Relaxed structures: NbCo3Ni3Al

In NbCo3Ni3Al, one Al atom in 4 was replaced by Ga, Ge or Sn. All runs used one cell of 32 atoms, in which the atoms and the lattice relaxed.

NbCo3Ni3Al (Amm2), spin-polarized, relaxed in r2SCAN:
{"group": "Amm2", "cell": {"a": 4.149, "b": 4.99, "c": 8.992}, "sites": [["Al", "2a", 0, 0, 0.3219], ["Co", "2a", 0, 0, 0.8419], ["Co", "4e", 0.5, 0.2416, 0.4224], ["Nb", "2b", 0.5, 0, 0.6791], ["Ni", "2b", 0.5, 0, 0.1591], ["Ni", "4d", 0, 0.2452, 0.0766]]}

NbCo3Ni3Al (Amm2), spin-polarized, relaxed in r2SCAN+rVV10:
{"group": "Amm2", "cell": {"a": 4.137, "b": 4.977, "c": 8.957}, "sites": [["Al", "2a", 0, 0, 0.3222], ["Co", "2a", 0, 0, 0.8419], ["Co", "4e", 0.5, 0.242, 0.4223], ["Nb", "2b", 0.5, 0, 0.6787], ["Ni", "2b", 0.5, 0, 0.1591], ["Ni", "4d", 0, 0.245, 0.0767]]}

NbCo3Ni3Al (Amm2), spin-polarized, relaxed in HSE06 (doubtful):
{"group": "Amm2", "cell": {"a": 4.168, "b": 5.022, "c": 9.221}, "sites": [["Al", "2a", 0, 0, 0.3183], ["Co", "2a", 0, 0, 0.8423], ["Co", "4e", 0.5, 0.2439, 0.4219], ["Nb", "2b", 0.5, 0, 0.6769], ["Ni", "2b", 0.5, 0, 0.1648], ["Ni", "4d", 0, 0.247, 0.0769]]}

NbCo3Ni3Al (Amm2), spin-polarized, relaxed in HISS (doubtful):
{"group": "Amm2", "cell": {"a": 4.191, "b": 5.045, "c": 9.4}, "sites": [["Al", "2a", 0, 0, 0.316], ["Co", "2a", 0, 0, 0.839], ["Co", "4e", 0.5, 0.2419, 0.425], ["Nb", "2b", 0.5, 0, 0.6821], ["Ni", "2b", 0.5, 0, 0.1633], ["Ni", "4d", 0, 0.2468, 0.0748]]}

Ga substituting for Al in NbCo3Ni3Al (Amm2), 1 in 4, spin-polarized, relaxed in r2SCAN:
{"group": "Cmm2", "cell": {"a": 8.296, "b": 9.989, "c": 8.995}, "sites": [["Al", "2b", 0, 0.5, 0.3226], ["Al", "4e", 0, 0.25, 0.8222], ["Co", "2a", 0, 0, 0.8418], ["Co", "2b", 0, 0.5, 0.8418], ["Co", "4e", 0, 0.2496, 0.3421], ["Co", "8f", 0.2497, 0.1208, 0.4222], ["Co", "8f", 0.2498, 0.3711, 0.9222], ["Ga", "2a", 0, 0, 0.3222], ["Nb", "4c", 0.25, 0.25, 0.1779], ["Nb", "4d", 0.2495, 0.5, 0.6791], ["Ni", "4c", 0.25, 0.25, 0.6588], ["Ni", "4d", 0.2497, 0.5, 0.1597], ["Ni", "4e", 0, 0.1229, 0.0759], ["Ni", "4e", 0, 0.1275, 0.5779], ["Ni", "4e", 0, 0.3722, 0.5765], ["Ni", "4e", 0, 0.3774, 0.0768]]}

Ga substituting for Al in NbCo3Ni3Al (Amm2), 1 in 4, spin-polarized, relaxed in PBEsol:
{"group": "Cmm2", "cell": {"a": 8.186, "b": 10.093, "c": 8.81}, "sites": [["Al", "2b", 0, 0.5, 0.3281], ["Al", "4e", 0, 0.2499, 0.828], ["Co", "2a", 0, 0, 0.8429], ["Co", "2b", 0, 0.5, 0.8431], ["Co", "4e", 0, 0.2499, 0.343], ["Co", "8f", 0.2498, 0.1236, 0.4185], ["Co", "8f", 0.2499, 0.3739, 0.9187], ["Ga", "2a", 0, 0, 0.3286], ["Nb", "4c", 0.25, 0.25, 0.1723], ["Nb", "4d", 0.2494, 0.5, 0.6739], ["Ni", "4c", 0.25, 0.25, 0.6602], ["Ni", "4d", 0.2499, 0.5, 0.1607], ["Ni", "4e", 0, 0.1221, 0.0787], ["Ni", "4e", 0, 0.1281, 0.5798], ["Ni", "4e", 0, 0.3717, 0.5786], ["Ni", "4e", 0, 0.3782, 0.0792]]}

Ga substituting for Al in NbCo3Ni3Al (Amm2), 1 in 4, spin-polarized, relaxed in r2SCAN+rVV10:
{"group": "Cmm2", "cell": {"a": 8.272, "b": 9.962, "c": 8.96}, "sites": [["Al", "2b", 0, 0.5, 0.3228], ["Al", "4e", 0, 0.25, 0.8225], ["Co", "2a", 0, 0, 0.8418], ["Co", "2b", 0, 0.5, 0.8419], ["Co", "4e", 0, 0.2495, 0.3422], ["Co", "8f", 0.2496, 0.1209, 0.4221], ["Co", "8f", 0.2498, 0.3712, 0.9221], ["Ga", "2a", 0, 0, 0.3225], ["Nb", "4c", 0.25, 0.25, 0.1777], ["Nb", "4d", 0.2495, 0.5, 0.6789], ["Ni", "4c", 0.25, 0.25, 0.6588], ["Ni", "4d", 0.2498, 0.5, 0.1597], ["Ni", "4e", 0, 0.1228, 0.0761], ["Ni", "4e", 0, 0.1275, 0.5779], ["Ni", "4e", 0, 0.3722, 0.5765], ["Ni", "4e", 0, 0.3775, 0.0769]]}

Ga substituting for Al in NbCo3Ni3Al (Amm2), 1 in 4, spin-polarized, relaxed in HSE06 (doubtful):
{"group": "Cmm2", "cell": {"a": 8.341, "b": 10.061, "c": 9.227}, "sites": [["Al", "2b", 0, 0.5, 0.3211], ["Al", "4e", 0, 0.2489, 0.819], ["Co", "2a", 0, 0, 0.8399], ["Co", "2b", 0, 0.5, 0.8439], ["Co", "4e", 0, 0.248, 0.3422], ["Co", "8f", 0.249, 0.3721, 0.9216], ["Co", "8f", 0.2498, 0.3773, 0.4219], ["Ga", "2a", 0, 0, 0.3167], ["Nb", "4c", 0.25, 0.25, 0.1749], ["Nb", "4d", 0.2496, 0.5, 0.6763], ["Ni", "4c", 0.25, 0.25, 0.6658], ["Ni", "4d", 0.2496, 0.5, 0.165], ["Ni", "4e", 0, 0.1224, 0.0748], ["Ni", "4e", 0, 0.1261, 0.5778], ["Ni", "4e", 0, 0.372, 0.5779], ["Ni", "4e", 0, 0.3763, 0.0785]]}

Ga substituting for Al in NbCo3Ni3Al (Amm2), 1 in 4, spin-polarized, relaxed in HISS (doubtful):
{"group": "Cmm2", "cell": {"a": 8.497, "b": 10.055, "c": 9.399}, "sites": [["Al", "2b", 0, 0.5, 0.314], ["Al", "4e", 0, 0.2482, 0.8205], ["Co", "2a", 0, 0, 0.8391], ["Co", "2b", 0, 0.5, 0.836], ["Co", "4e", 0, 0.2427, 0.3368], ["Co", "8f", 0.244, 0.3757, 0.4258], ["Co", "8f", 0.2493, 0.1271, 0.9257], ["Ga", "2a", 0, 0, 0.3094], ["Nb", "4c", 0.25, 0.25, 0.1751], ["Nb", "4d", 0.2442, 0, 0.6824], ["Ni", "4c", 0.25, 0.25, 0.6706], ["Ni", "4d", 0.2482, 0, 0.1673], ["Ni", "4e", 0, 0.1211, 0.0727], ["Ni", "4e", 0, 0.1308, 0.5776], ["Ni", "4e", 0, 0.3747, 0.0721], ["Ni", "4e", 0, 0.38, 0.5726]]}

Ge substituting for Al in NbCo3Ni3Al (Amm2), 1 in 4, spin-polarized, relaxed in r2SCAN:
{"group": "Cmm2", "cell": {"a": 8.296, "b": 9.982, "c": 8.999}, "sites": [["Al", "2b", 0, 0.5, 0.3224], ["Al", "4e", 0, 0.25, 0.822], ["Co", "2a", 0, 0, 0.8418], ["Co", "2b", 0, 0.5, 0.8422], ["Co", "4e", 0, 0.2475, 0.342], ["Co", "8f", 0.2492, 0.1204, 0.4218], ["Co", "8f", 0.2498, 0.371, 0.9224], ["Ge", "2a", 0, 0, 0.3217], ["Nb", "4c", 0.25, 0.25, 0.1773], ["Nb", "4d", 0.2486, 0.5, 0.6798], ["Ni", "4c", 0.25, 0.25, 0.6584], ["Ni", "4d", 0.2498, 0, 0.1603], ["Ni", "4e", 0, 0.1229, 0.0766], ["Ni", "4e", 0, 0.127, 0.5787], ["Ni", "4e", 0, 0.372, 0.5755], ["Ni", "4e", 0, 0.3773, 0.0771]]}

Ge substituting for Al in NbCo3Ni3Al (Amm2), 1 in 4, spin-polarized, relaxed in PBEsol:
{"group": "Cmm2", "cell": {"a": 8.184, "b": 10.089, "c": 8.811}, "sites": [["Al", "2b", 0, 0.5, 0.3281], ["Al", "4e", 0, 0.2501, 0.8279], ["Co", "2a", 0, 0, 0.8429], ["Co", "2b", 0, 0.5, 0.8434], ["Co", "4e", 0, 0.2488, 0.343], ["Co", "8f", 0.2488, 0.1236, 0.4178], ["Co", "8f", 0.25, 0.126, 0.9187], ["Ge", "2a", 0, 0, 0.3297], ["Nb", "4c", 0.25, 0.25, 0.1716], ["Nb", "4d", 0.2485, 0.5, 0.6743], ["Ni", "4c", 0.25, 0.25, 0.6596], ["Ni", "4d", 0.2495, 0, 0.161], ["Ni", "4e", 0, 0.122, 0.0793], ["Ni", "4e", 0, 0.1279, 0.5807], ["Ni", "4e", 0, 0.3717, 0.5779], ["Ni", "4e", 0, 0.3782, 0.0794]]}

Ge substituting for Al in NbCo3Ni3Al (Amm2), 1 in 4, spin-polarized, relaxed in r2SCAN+rVV10:
{"group": "Cmm2", "cell": {"a": 8.273, "b": 9.957, "c": 8.961}, "sites": [["Al", "2b", 0, 0.5, 0.3227], ["Al", "4e", 0, 0.25, 0.8224], ["Co", "2a", 0, 0, 0.8419], ["Co", "2b", 0, 0.5, 0.8422], ["Co", "4e", 0, 0.2476, 0.342], ["Co", "8f", 0.2491, 0.1206, 0.4216], ["Co", "8f", 0.2498, 0.3712, 0.9222], ["Ge", "2a", 0, 0, 0.3223], ["Nb", "4c", 0.25, 0.25, 0.177], ["Nb", "4d", 0.2488, 0.5, 0.6794], ["Ni", "4c", 0.25, 0.25, 0.6584], ["Ni", "4d", 0.2498, 0, 0.1603], ["Ni", "4e", 0, 0.1228, 0.0768], ["Ni", "4e", 0, 0.1272, 0.5787], ["Ni", "4e", 0, 0.3721, 0.5756], ["Ni", "4e", 0, 0.3774, 0.0771]]}

Sn substituting for Al in NbCo3Ni3Al (Amm2), 1 in 4, spin-polarized, relaxed in r2SCAN:
{"group": "Cmm2", "cell": {"a": 8.339, "b": 10.031, "c": 9.048}, "sites": [["Al", "2b", 0, 0.5, 0.3209], ["Al", "4e", 0, 0.2503, 0.8221], ["Co", "2a", 0, 0, 0.8404], ["Co", "2b", 0, 0.5, 0.8424], ["Co", "4e", 0, 0.2553, 0.3432], ["Co", "8f", 0.2455, 0.3771, 0.4245], ["Co", "8f", 0.2494, 0.3704, 0.9215], ["Nb", "4c", 0.25, 0.25, 0.1781], ["Nb", "4d", 0.2496, 0.5, 0.6799], ["Ni", "4c", 0.25, 0.25, 0.6606], ["Ni", "4d", 0.2447, 0.5, 0.155], ["Ni", "4e", 0, 0.1253, 0.0706], ["Ni", "4e", 0, 0.1297, 0.5807], ["Ni", "4e", 0, 0.3734, 0.5793], ["Ni", "4e", 0, 0.377, 0.0755], ["Sn", "2a", 0, 0, 0.322]]}

Sn substituting for Al in NbCo3Ni3Al (Amm2), 1 in 4, spin-polarized, relaxed in PBEsol:
{"group": "Cmm2", "cell": {"a": 8.226, "b": 10.148, "c": 8.838}, "sites": [["Al", "2b", 0, 0.5, 0.3286], ["Al", "4e", 0, 0.251, 0.8288], ["Co", "2a", 0, 0, 0.841], ["Co", "2b", 0, 0.5, 0.8428], ["Co", "4e", 0, 0.2542, 0.344], ["Co", "8f", 0.2456, 0.373, 0.4204], ["Co", "8f", 0.2498, 0.3738, 0.9176], ["Nb", "4c", 0.25, 0.25, 0.1721], ["Nb", "4d", 0.2495, 0.5, 0.6727], ["Ni", "4c", 0.25, 0.25, 0.662], ["Ni", "4d", 0.2452, 0.5, 0.1564], ["Ni", "4e", 0, 0.1238, 0.0735], ["Ni", "4e", 0, 0.1314, 0.5842], ["Ni", "4e", 0, 0.3725, 0.5815], ["Ni", "4e", 0, 0.3777, 0.0779], ["Sn", "2a", 0, 0, 0.3294]]}

Sn substituting for Al in NbCo3Ni3Al (Amm2), 1 in 4, spin-polarized, relaxed in r2SCAN+rVV10:
{"group": "Cmm2", "cell": {"a": 8.314, "b": 10.005, "c": 9.01}, "sites": [["Al", "2b", 0, 0.5, 0.3213], ["Al", "4e", 0, 0.2504, 0.8224], ["Co", "2a", 0, 0, 0.8405], ["Co", "2b", 0, 0.5, 0.8424], ["Co", "4e", 0, 0.2552, 0.3432], ["Co", "8f", 0.2456, 0.3769, 0.4243], ["Co", "8f", 0.2495, 0.3706, 0.9214], ["Nb", "4c", 0.25, 0.25, 0.1779], ["Nb", "4d", 0.2495, 0.5, 0.6796], ["Ni", "4c", 0.25, 0.25, 0.6606], ["Ni", "4d", 0.2448, 0.5, 0.1551], ["Ni", "4e", 0, 0.1251, 0.0709], ["Ni", "4e", 0, 0.1297, 0.5807], ["Ni", "4e", 0, 0.3733, 0.5792], ["Ni", "4e", 0, 0.3771, 0.0757], ["Sn", "2a", 0, 0, 0.3223]]}

Sn substituting for Al in NbCo3Ni3Al (Amm2), 1 in 4, spin-polarized, relaxed in HSE06 (doubtful):
{"group": "Cmm2", "cell": {"a": 8.388, "b": 10.104, "c": 9.291}, "sites": [["Al", "2b", 0, 0.5, 0.3165], ["Al", "4e", 0, 0.2497, 0.8206], ["Co", "2a", 0, 0, 0.8399], ["Co", "2b", 0, 0.5, 0.8395], ["Co", "4e", 0, 0.2567, 0.3398], ["Co", "8f", 0.2473, 0.3761, 0.4264], ["Co", "8f", 0.2492, 0.3708, 0.9221], ["Nb", "4c", 0.25, 0.25, 0.1769], ["Nb", "4d", 0.2495, 0, 0.6804], ["Ni", "4c", 0.25, 0.25, 0.6673], ["Ni", "4d", 0.2434, 0.5, 0.1602], ["Ni", "4e", 0, 0.1264, 0.0714], ["Ni", "4e", 0, 0.1293, 0.5793], ["Ni", "4e", 0, 0.3701, 0.5766], ["Ni", "4e", 0, 0.3771, 0.0745], ["Sn", "2a", 0, 0, 0.3165]]}
